Relaxed structures: In4GaSb5

Films of In4GaSb5 with (11-20) faces were cut to different thicknesses. Each has the bulk's composition, and bare surfaces. Indices refer to the conventional cell of the ordered crystal (R3m). On the cubic axes of the simpler crystal in which Ga and In aren't told apart, (11-20) is of the type {110}. The in-plane lattice was held at the bulk's, and all atoms relaxed.

The (11-20) surface of In4GaSb5 (R3m), 4.6 Å film, relaxed in PBEsol:
20
Lattice="18.7868 0.0022 0 -1.1052 7.8112 0 0 0 15.2781" pbc="T T F"
Sb 12.321 0.136 6.14
Sb 15.659 3.318 6.134
Sb 0.212 6.494 6.136
Sb 4.685 1.877 6.162
Sb 7.762 4.849 6.376
In 14.758 0.924 7.315
Ga 6.956 2.517 7.331
In 18.098 4.1 7.312
In 2.655 7.284 7.296
In 10.273 5.615 7.401
In 10.826 1.71 7.877
Ga 6.404 6.423 7.947
In 18.651 0.194 7.966
In 3.208 3.379 7.982
In 14.206 4.829 7.963
Sb 8.315 0.944 8.902
Sb 0.764 2.589 9.142
Sb 11.768 4.042 9.138
Sb 4.133 5.782 9.116
Sb 15.107 7.224 9.144

The (11-20) surface of In4GaSb5 (R3m), 6.8 Å film, relaxed in PBEsol:
30
Lattice="18.7868 0.0022 0 -1.1052 7.8112 0 0 0 17.5562" pbc="T T F"
Sb 12.048 0.427 6.191
Sb 4.56 2.046 6.201
Sb 15.457 3.555 6.188
Sb 0.008 6.71 6.182
Sb 7.544 5.02 6.399
In 14.713 0.948 6.931
In 18.117 4.092 6.932
In 2.665 7.256 6.923
In 10.237 5.635 6.967
Ga 6.986 2.518 7.096
Sb 8.325 0.938 8.778
In 11.183 1.292 8.778
Sb 0.819 2.554 8.778
In 3.67 2.913 8.778
Sb 11.759 4.094 8.778
In 14.613 4.409 8.778
Sb 4.138 5.729 8.778
Ga 6.811 6.032 8.778
Sb 15.097 7.23 8.778
In -0.834 7.552 8.778
Ga 6.986 2.518 10.46
In 14.713 0.948 10.625
In 18.117 4.092 10.625
In 10.237 5.635 10.589
In 2.665 7.256 10.633
Sb 7.544 5.02 11.157
Sb 12.048 0.427 11.365
Sb 4.56 2.046 11.355
Sb 15.457 3.555 11.368
Sb 0.008 6.71 11.374

The (11-20) surface of In4GaSb5 (R3m), 9.1 Å film, relaxed in PBEsol:
40
Lattice="18.7868 0.0022 0 -1.1052 7.8112 0 0 0 19.8343" pbc="T T F"
Sb 12.075 0.39 6.123
Sb 4.583 2.027 6.146
Sb 15.441 3.545 6.116
Sb 0.054 6.694 6.115
Sb 7.539 5.027 6.475
In 14.669 1.003 7.042
In 18.033 4.162 7.027
In 2.641 7.308 7.045
In 10.195 5.698 7.133
Ga 6.929 2.548 7.216
In 11.09 1.396 8.581
In 3.513 3.03 8.573
In 14.495 4.53 8.595
In -0.928 7.679 8.579
Ga 6.716 6.136 8.758
Sb 8.28 1.004 8.879
Sb 0.715 2.637 8.86
Sb 11.696 4.144 8.901
Sb 4.078 5.784 8.902
Sb 15.055 7.296 8.864
Sb 12.249 0.239 10.934
Sb 4.63 1.878 10.932
Sb 15.608 3.39 10.97
Sb 7.727 4.91 10.955
Sb 0.162 6.542 10.974
Ga 7.268 2.23 11.076
In 15.048 0.625 11.239
In -0.376 3.774 11.255
In 10.538 5.302 11.253
In 2.96 6.935 11.261
Ga 6.377 6.454 12.618
In 10.748 1.793 12.701
In 18.586 0.256 12.807
In 3.194 3.402 12.789
In 14.117 4.909 12.792
Sb 8.092 1.121 13.359
Sb 0.606 2.789 13.72
Sb 11.523 4.296 13.712
Sb 4.03 5.933 13.688
Sb 14.888 7.451 13.718
